Computed properties of ZrMoTi6S16 (Immm)

This crystal was built from ZrTi3O8 (Cmmm; itself made from TiO2 by substitution) by replacing O by S, then replacing 50% of the Zr by Mo in an ordered pattern.

How was it computed?
The DFT code relaxed the cell in PBE, with the DFT code's soft PAW datasets, plane waves to 420 eV, Gaussian smearing of 0.1 eV. A copy was also relaxed with the machine-learned potential PET-OMat-S and r2SCAN.

Computing times, on virtual CPUs of a shared Intel Xeon (Granite Rapids) server
Method | k-points | One run
PBE | 4×4×4 | 2.9 min on 1 CPU
r2SCAN | 4×4×4 | 2.6 min on 1 CPU
HSE06 | 2×2×2 | 8.4 min on 2 CPUs
PET-OMat-S | n/a | under 1 s on 1 CPU
One run is the wall time to compute the 24-atom cell from scratch, at fixed geometry with those k-points, plus any analysis of its bands, orbitals and charges, which differs between methods.

The density of states is a broadened average over interpolated bands, and can be 20% or more from the value at the Fermi level itself. The formation energy's elemental references include the S8 molecule.

Where are the atoms?
data_ZrMoTi6S16
_symmetry_space_group_name_H-M 'Immm'
_symmetry_Int_Tables_number 71
_cell_length_a 8.378
_cell_length_b 8.418
_cell_length_c 13.659
_cell_angle_alpha 90
_cell_angle_beta 90
_cell_angle_gamma 90
loop_
_atom_site_label
_atom_site_fract_x
_atom_site_fract_y
_atom_site_fract_z
S1 0 0.2989 0.1221
S2 0 0.2976 0.3664
S3 0.1991 0 0.2508
S4 0.201 0 0.5
S5 0.1921 0 0
Ti1 0 0.5 0.2426
Ti2 0 0 0.3754
Ti3 0 0 0.128
Mo1 0 0.5 0
Zr1 0.5 0 0

What does the calculation predict?
Property | PBE | PET-OMat-S | r2SCAN
Formation energy (eV/atom) | −1.113 | −1.098 | −1.319
Volume per atom (Å³) | 20.07 | 20.10 | 19.94
Density of states within 0.4 eV of E_F (states/eV per atom) | 0.35 | n/a | 0.32

It has no band gap in PBE, and the states at the Fermi level are mainly Ti d, S p and Mo d. The tight-binding model GFN1-xTB disagrees on the density of states within 0.4 eV of E_F, giving 0.63 states/eV per atom.

What is known of its stability?
At 0 K, PET-OMat-S finds almost no stiffness against one strain. Its PBE energy of mixing from ZrTi3S8 and MoTi3S8 in the Cmmm structure is +5 meV/atom.